Relaxed structures: Y2BiO2

The amount of Hf in Y2BiO2 was varied, by putting it in place of one Y atom in cells of 25 and 10 atoms. In each cell the atoms and the lattice relaxed.

Hf substituting for Y in Y2BiO2 (I4/mmm), 10% Hf, relaxed in r2SCAN:
{"group": "I4", "cell": {"a": 8.624, "c": 13.176}, "sites": [["Bi", "2a", 0, 0, 0.3993], ["Bi", "8c", 0.0947, 0.2903, 0.9024], ["Hf", "2a", 0, 0, 0.0777], ["O", "4b", 0, 0.5, 0.1518], ["O", "8c", 0.0948, 0.8073, 0.1466], ["O", "8c", 0.1033, 0.7996, 0.6484], ["Y", "2a", 0, 0, 0.7322], ["Y", "8c", 0.0984, 0.3007, 0.5641], ["Y", "8c", 0.1025, 0.3013, 0.2352]]}

Hf substituting for Y in Y2BiO2 (I4/mmm), 10% Hf, relaxed in PBEsol:
{"group": "I4", "cell": {"a": 8.556, "c": 13.045}, "sites": [["Bi", "2a", 0, 0, 0.3994], ["Bi", "8c", 0.0953, 0.2905, 0.9025], ["Hf", "2a", 0, 0, 0.0763], ["O", "4b", 0, 0.5, 0.1518], ["O", "8c", 0.0952, 0.8067, 0.1466], ["O", "8c", 0.1031, 0.7996, 0.6485], ["Y", "2a", 0, 0, 0.7328], ["Y", "8c", 0.0984, 0.3007, 0.5638], ["Y", "8c", 0.1023, 0.3011, 0.2356]]}

Hf substituting for Y in Y2BiO2 (I4/mmm), 10% Hf, relaxed in HISS:
{"group": "I4", "cell": {"a": 8.596, "c": 13.169}, "sites": [["Bi", "2a", 0, 0, 0.3992], ["Bi", "8c", 0.0933, 0.2898, 0.9025], ["Hf", "2a", 0, 0, 0.0777], ["O", "4b", 0, 0.5, 0.1519], ["O", "8c", 0.0948, 0.8074, 0.1467], ["O", "8c", 0.1034, 0.7995, 0.6484], ["Y", "2a", 0, 0, 0.7314], ["Y", "8c", 0.0984, 0.3007, 0.5648], ["Y", "8c", 0.1025, 0.3012, 0.2346]]}

Hf substituting for Y in Y2BiO2 (I4/mmm), 10% Hf, relaxed in HSE06:
{"group": "I4", "cell": {"a": 8.605, "c": 13.186}, "sites": [["Bi", "2a", 0, 0, 0.3992], ["Bi", "8c", 0.094, 0.2899, 0.9025], ["Hf", "2a", 0, 0, 0.0777], ["O", "4b", 0, 0.5, 0.1518], ["O", "8c", 0.0949, 0.8072, 0.1468], ["O", "8c", 0.1033, 0.7996, 0.6484], ["Y", "2a", 0, 0, 0.7315], ["Y", "8c", 0.0984, 0.3006, 0.5647], ["Y", "8c", 0.1025, 0.3013, 0.2346]]}

Hf substituting for Y in Y2BiO2 (I4/mmm), 25% Hf, relaxed in r2SCAN:
10
Lattice="3.8426 3.8426 0 -3.8386 3.8386 0 -1.9193 1.9193 6.3748" pbc="T T T"
Y -1.919 1.919 2.047
Y -1.917 5.76 2.047
O 0.002 1.982 3.241
O -1.857 3.841 3.241
O 1.861 3.84 3.241
O 0.002 5.699 3.241
Hf 0.002 3.841 4.167
Y -3.839 3.839 4.371
Bi -1.919 1.919 6.337
Bi -1.917 5.76 6.317

Hf substituting for Y in Y2BiO2 (I4/mmm), 25% Hf, relaxed in PBEsol:
10
Lattice="3.8138 3.8138 0 -3.8108 3.8108 0 -1.9054 1.9054 6.3121" pbc="T T T"
Y -1.905 1.905 2.026
Y -1.904 5.718 2.02
O 0.002 1.963 3.208
O -1.848 3.813 3.208
O 1.851 3.811 3.208
O 0.001 5.662 3.208
Hf 0.002 3.812 4.144
Y -3.811 3.811 4.324
Bi -1.905 1.905 6.27
Bi -1.904 5.718 6.255

Hf substituting for Y in Y2BiO2 (I4/mmm), 25% Hf, relaxed in HISS:
10
Lattice="3.8289 3.8289 0 -3.8247 3.8247 0 -1.9123 1.9123 6.3662" pbc="T T T"
Y -1.912 1.912 2.047
Y -1.91 5.739 2.053
O 0.002 1.976 3.235
O -1.849 3.827 3.235
O 1.853 3.827 3.235
O 0.002 5.678 3.235
Hf 0.002 3.827 4.164
Y -3.825 3.825 4.358
Bi -1.912 1.912 6.328
Bi -1.91 5.739 6.309

Hf substituting for Y in Y2BiO2 (I4/mmm), 25% Hf, relaxed in HSE06:
10
Lattice="3.8342 3.8342 0 -3.8304 3.8304 0 -1.9152 1.9152 6.3758" pbc="T T T"
Y -1.915 1.915 2.051
Y -1.913 5.747 2.057
O 0.002 1.977 3.239
O -1.854 3.832 3.239
O 1.857 3.832 3.239
O 0.002 5.688 3.239
Hf 0.002 3.832 4.169
Y -3.83 3.83 4.365
Bi -1.915 1.915 6.337
Bi -1.913 5.747 6.318
